Relaxed structures: GaAl3As4

In GaAl3As4, one Al atom in 12 (site 1 of 2) was replaced by Be or Cd. All runs used one cell of 32 atoms, in which the atoms and the lattice relaxed.

GaAl3As4 (Pmm2), relaxed in r2SCAN:
{"group": "Pmm2", "cell": {"a": 4.014, "b": 8.027, "c": 5.675}, "sites": [["Al", "1b", 0, 0.5, 0.0006], ["Al", "2h", 0.5, 0.2498, 0.5], ["As", "1c", 0.5, 0, 0.2502], ["As", "1d", 0.5, 0.5, 0.2504], ["As", "2g", 0, 0.2502, 0.7496], ["Ga", "1a", 0, 0, 0.9996]]}

GaAl3As4 (Pmm2), relaxed in PBEsol:
{"group": "Pmm2", "cell": {"a": 4.011, "b": 8.021, "c": 5.67}, "sites": [["Al", "1b", 0, 0.5, 0.0004], ["Al", "2h", 0.5, 0.2497, 0.5], ["As", "1c", 0.5, 0, 0.2497], ["As", "1d", 0.5, 0.5, 0.2505], ["As", "2g", 0, 0.2499, 0.7498], ["Ga", "1a", 0, 0, 0.9998]]}

GaAl3As4 (Pmm2), relaxed in HSE06:
{"group": "Pmm2", "cell": {"a": 4.019, "b": 8.037, "c": 5.682}, "sites": [["Al", "1b", 0, 0.5, 0.0004], ["Al", "2h", 0.5, 0.25, 0.5], ["As", "1c", 0.5, 0, 0.2507], ["As", "1d", 0.5, 0.5, 0.2501], ["As", "2g", 0, 0.2504, 0.7495], ["Ga", "1a", 0, 0, 0.9998]]}

Be substituting for Al (site 1 of 2) in GaAl3As4 (Pmm2), 1 in 12, relaxed in r2SCAN:
32
Lattice="0 7.9842 5.6471 0 -7.9804 5.6416 7.9818 0.0019 5.6444" pbc="T T T"
Al 1.995 -1.992 2.822
As 0.007 -5.979 4.24
As 0.009 1.993 4.242
As 3.982 1.993 4.242
Al 0.01 4.029 5.616
Al 0.038 -3.98 5.683
Al 3.953 -3.98 5.683
Ga 0.04 -0.008 5.676
Ga 3.95 -0.008 5.676
As 1.995 -7.967 7.049
As 5.991 -0.005 7.046
As 1.995 -3.864 7.144
As 1.995 -0.119 7.147
As 1.995 3.983 7.056
Al 1.995 -5.939 8.443
Be 1.995 -1.991 8.465
Al 5.942 -1.991 8.485
Al 1.995 1.954 8.45
Al 5.986 1.996 8.467
As 0.123 -1.993 9.785
As 3.867 -1.993 9.785
As 7.97 -1.992 9.88
As 3.984 2.005 9.887
As 4.003 5.99 9.882
Ga 0.01 -0.039 11.247
Ga 3.981 -0.039 11.247
Al 3.981 -3.951 11.258
As 5.98 -3.978 12.691
As 5.981 -0.003 12.69
As 5.992 4.004 12.694
Al 6.031 -1.99 14.129
Al 5.986 1.998 14.112

Be substituting for Al (site 1 of 2) in GaAl3As4 (Pmm2), 1 in 12, relaxed in PBEsol:
32
Lattice="0 7.9733 5.639 0 -7.9694 5.6334 7.9707 0.002 5.6362" pbc="T T T"
Al 1.993 -1.989 2.818
As 0.008 -5.972 4.237
As 0.01 1.986 4.239
As 3.975 1.986 4.239
Al 0.01 4.028 5.603
Al 0.043 -3.975 5.678
Al 3.943 -3.975 5.678
Ga 0.044 -0.009 5.672
Ga 3.942 -0.009 5.672
As 1.993 -7.954 7.035
As 5.985 -0.007 7.031
As 1.993 3.977 7.045
As 1.993 -3.841 7.148
As 1.993 -0.133 7.145
Al 1.993 -5.927 8.428
Al 1.993 1.947 8.435
Be 1.993 -1.985 8.453
Al 5.93 -1.989 8.476
Al 5.978 1.993 8.455
As 0.139 -1.987 9.761
As 3.846 -1.987 9.761
As 7.957 -1.987 9.867
As 3.977 2.001 9.876
As 3.999 5.984 9.87
Al 3.975 -3.941 11.236
Ga 0.01 -0.043 11.229
Ga 3.976 -0.043 11.229
As 5.971 -3.972 12.671
As 5.972 -0.005 12.668
As 5.985 3.999 12.674
Al 6.027 -1.987 14.112
Al 5.978 1.995 14.091

Be substituting for Al (site 1 of 2) in GaAl3As4 (Pmm2), 1 in 12, relaxed in HSE06:
32
Lattice="0 7.9904 5.6551 0 -7.9903 5.655 7.9882 0 5.6551" pbc="T T T"
Al 1.997 -1.997 2.827
As 0.008 -5.985 4.25
As 0.009 1.994 4.249
As 3.985 1.994 4.249
Al 0.009 4.035 5.623
Al 0.041 -3.986 5.695
Al 3.953 -3.986 5.695
Ga 0.043 -0.009 5.688
Ga 3.951 -0.009 5.688
As 1.997 -7.977 7.07
As 5.997 -0.008 7.063
As 1.997 3.983 7.067
As 1.997 -3.864 7.162
As 1.997 -0.128 7.169
Al 5.991 -5.992 8.483
Al 1.997 -5.942 8.46
Be 1.997 -1.995 8.48
Al 5.944 -1.998 8.503
Al 1.997 1.953 8.463
Al 5.991 1.998 8.483
As 0.13 -2.001 9.801
As 3.864 -2.001 9.801
As 7.975 -2 9.898
As 3.986 2.005 9.905
As 4.007 5.99 9.898
Al 3.985 -3.956 11.278
Ga 0.009 -0.044 11.268
Ga 3.985 -0.044 11.268
As 5.985 -3.987 12.714
As 5.986 -0.008 12.718
As 5.997 4.003 12.715
Al 6.039 -1.998 14.158

Cd substituting for Al (site 1 of 2) in GaAl3As4 (Pmm2), 1 in 12, relaxed in r2SCAN:
32
Lattice="0 8.0585 5.7004 0 -8.0589 5.701 8.0569 -0.0002 5.7007" pbc="T T T"
Al 2.014 -2.013 2.85
As 0.02 -2.012 4.283
As 4.008 -2.012 4.283
Al -0.001 -4.049 5.689
Ga 0.003 0.024 5.681
Ga 4.025 0.024 5.681
Ga 8.035 -0.002 5.711
Al 4.05 4.029 5.722
As 2.014 -4.144 7.044
As 6.025 -4.033 7.144
As 6.023 0.006 7.14
As 2.014 0.098 7.058
As 2.014 4.049 7.122
As 6.06 4.026 7.144
As 2.014 8.037 7.116
Al 2.014 -6.066 8.534
Al 2.014 2.033 8.538
Al 6.042 -6.045 8.551
Cd 2.014 -2.026 8.551
Al 6.063 -2.011 8.565
Al 6.043 2.013 8.551
Al 6.023 6.047 8.565
As 4.032 -6.024 9.959
As 4.034 1.998 9.961
As 8.054 2.035 9.959
As 4.135 -2.017 10.052
As 7.951 6.042 10.051
Ga 4.05 -0.002 11.411
Al 4.029 4.009 11.39
Al 8.036 4.029 11.423
As 6.062 0.006 12.841
As 8.051 1.998 15.661

Cd substituting for Al (site 1 of 2) in GaAl3As4 (Pmm2), 1 in 12, relaxed in PBEsol:
32
Lattice="0 8.0475 5.6933 0 -8.0483 5.6944 8.0463 -0.0004 5.6939" pbc="T T T"
Al 2.012 -2.009 2.847
As 0.019 -2.006 4.28
As 4.004 -2.006 4.28
Al -0.001 -4.043 5.681
Ga 0.005 0.025 5.677
Ga 4.018 0.025 5.677
Ga 8.024 -0.003 5.704
Al 4.045 4.025 5.714
As 2.012 -4.127 7.044
As 6.017 -4.026 7.136
As 6.015 0.005 7.127
As 2.012 0.083 7.057
As 2.012 4.042 7.112
As 6.053 4.022 7.136
As 2.012 8.027 7.103
Al 2.012 -6.059 8.523
Al 6.034 -6.038 8.541
Cd 2.012 -2.025 8.54
Al 2.012 2.028 8.527
Al 6.035 2.01 8.541
Al 6.054 -2.007 8.556
Al 6.016 6.041 8.555
As 4.026 -6.018 9.949
As 8.044 2.03 9.949
As 4.116 -2.012 10.032
As 4.028 1.992 9.951
As 7.953 6.036 10.031
Ga 4.045 -0.004 11.398
Al 4.024 4.004 11.375
Al 8.025 4.025 11.408
As 6.055 0.005 12.821
As 8.041 1.991 15.645

Cd substituting for Al (site 1 of 2) in GaAl3As4 (Pmm2), 1 in 12, relaxed in HSE06:
32
Lattice="0 8.0695 5.7171 0 -8.0728 5.7217 8.0553 -0.0016 5.7194" pbc="T T T"
As 0.018 -2.018 4.298
As 4.009 -2.018 4.298
Ga 0.004 0.026 5.696
Ga 4.024 0.026 5.696
Ga 8.033 0 5.73
Al 4.051 4.032 5.742
As 2.014 -4.155 7.065
As 2.014 0.096 7.086
As 2.014 4.052 7.144
As 2.014 8.049 7.144
As 6.022 -4.043 7.169
As 6.02 0.005 7.168
As 6.061 4.028 7.166
Al 2.014 -6.074 8.564
Al 6.04 -6.054 8.581
Cd 2.014 -2.034 8.574
Al 6.059 -2.018 8.588
Al 2.014 2.037 8.564
Al 6.043 2.017 8.579
Al 2.014 6.051 8.573
Al 6.024 6.053 8.586
As 4.031 -6.032 9.993
As 4.033 2 9.991
As 8.052 2.039 9.991
As 4.136 -2.025 10.093
As 7.947 6.046 10.091
Al 8.054 -4.061 11.424
Ga 4.05 -0.002 11.449
Al 4.029 4.011 11.422
Al 8.032 4.031 11.461
As 6.063 0.003 12.887
As 8.05 1.998 15.711
